Hexagonal Zr2Fe12P7 from first principles

The starting structure is Materials Project mp-540809.

VASP relaxed the atoms and the lattice in PBE, with PBE PAW potentials (P, Fe_pv, Zr_sv), a 520 eV cutoff, Gaussian smearing of 0.1 eV and 4×4×7 k-points along the computed cell's own vectors. The spins are collinear and spin–orbit coupling is left out, so no moment has an orbital part. An atom's moment is the part within a sphere round it, so the atoms' moments needn't add up to the cell's. In a test, such moments on V to Ni lay typically 0.2 to 0.4 μB from measured ordered moments. In a test, a search of spin orders like the one below ended with antiparallel spins for three in four known antiferromagnets, and with parallel ones for seven in eight ferromagnets.

Computing times, on virtual CPUs of a shared server
Method | k-points | Work | Runs | Total CPU time
PBE (VASP) | 4×4×7 | 1 cell of 21 atoms, relaxed | 3 | 8.6 h
A total includes any relaxation, mostly from another method's geometry, and further runs for band edges, spin states, other properties or references, whose cells and meshes can differ.

The PBE formation energy is against the pure elements, each relaxed by the same method, and has no fitted corrections. In a test on known compounds, such values lay typically 0.05 eV per atom from measured enthalpies, and over 0.18 in one case of ten. It doesn't show whether the crystal is stable against other compounds.

Property | Method and value
Net spin moment of the 21-atom cell | PBE gives 1.11 μB
Formation energy | PBE gives −0.760 eV/atom
Volume | PBE gives 11.59 Å³ per atom

In PBE the state given has antiparallel spins that don't cancel, and no gap or one of under 0.1 eV. Its spins started with sizes of 3 μB on Fe. The crystal was first relaxed from a start with parallel spins, and one other pattern of signs was then tried at that geometry. The first state is the one given. The other had antiparallel spins that don't cancel, with a net moment of 0.65 μB for this cell, and lay 3 meV per atom of Fe above it. So small a difference leaves the true order open. The relaxation kept the symmetry of the atoms and their starting spins. Any distortions of under 0.02 Å were then averaged out.

The crystal is hexagonal, P-6 (No. 174), with a = 8.850 Å, c = 3.589 Å. These and the sites are of the conventional cell, and the computed one has 21 atoms.

Element | Site | Position | Spin moment in PBE (μB)
P | 3j | 0.2186, 0.2532, 0 | 0.00
P | 3k | 0.4490, 0.0711, 1/2 | 0.00
P | 1c | 1/3, 2/3, 0 | −0.01
Fe | 3j | 0.2720, 0.0353, 0 | −0.28
Fe | 3j | 0.0571, 0.5465, 0 | −0.20
Fe | 3k | 0.3851, 0.2811, 1/2 | −0.24
Fe | 3k | 0.2120, 0.4470, 1/2 | 1.15
Zr | 1e | 2/3, 1/3, 0 | −0.01
Zr | 1b | 0, 0, 1/2 | 0.00

The measured lattice constant a is 9.0002 Å (Ganglberger, 1968), while PBE gives 8.850 Å. The measured lattice constant c is 3.592 Å (Ganglberger, 1968), while PBE gives 3.589 Å.